Relaxed structures: CaMoO4

In CaMoO4, a fraction x of the Ca atoms was replaced by Ba. Every composition used one cell of 12 atoms with 2 of these sites, and the atoms and the lattice relaxed.

CaMoO4 (I41/a), relaxed in MS-PBEl (VASP):
{"group": "I4_1/a", "origin": 2, "cell": {"a": 5.305, "c": 11.637}, "sites": [["Ca", "4b", 0, 0.25, 0.625], ["Mo", "4a", 0, 0.25, 0.125], ["O", "16f", 0.1445, 0.4925, 0.2083]]}

BaCaMo2O8 (I-4), relaxed in LDA (GPAW):
{"group": "I-4", "cell": {"a": 5.34, "c": 11.726}, "sites": [["Ba", "2d", 0, 0.5, 0.75], ["Ca", "2a", 0, 0, 0], ["Mo", "2b", 0, 0, 0.5], ["Mo", "2c", 0, 0.5, 0.25], ["O", "8g", 0.1221, 0.7398, 0.1644], ["O", "8g", 0.1575, 0.2289, 0.5788]]}

BaCaMo2O8 (I-4), relaxed in MS-PBEl (VASP):
{"group": "I-4", "cell": {"a": 5.508, "c": 12.308}, "sites": [["Ba", "2d", 0, 0.5, 0.75], ["Ca", "2a", 0, 0, 0], ["Mo", "2b", 0, 0, 0.5], ["Mo", "2c", 0, 0.5, 0.25], ["O", "8g", 0.1153, 0.7402, 0.1676], ["O", "8g", 0.1449, 0.2328, 0.5765]]}

BaMoO4 (I41/a), relaxed in MS-PBEl (VASP):
{"group": "I4_1/a", "origin": 2, "cell": {"a": 5.677, "c": 12.982}, "sites": [["Ba", "4b", 0, 0.25, 0.625], ["Mo", "4a", 0, 0.25, 0.125], ["O", "16f", 0.1163, 0.4831, 0.2013]]}
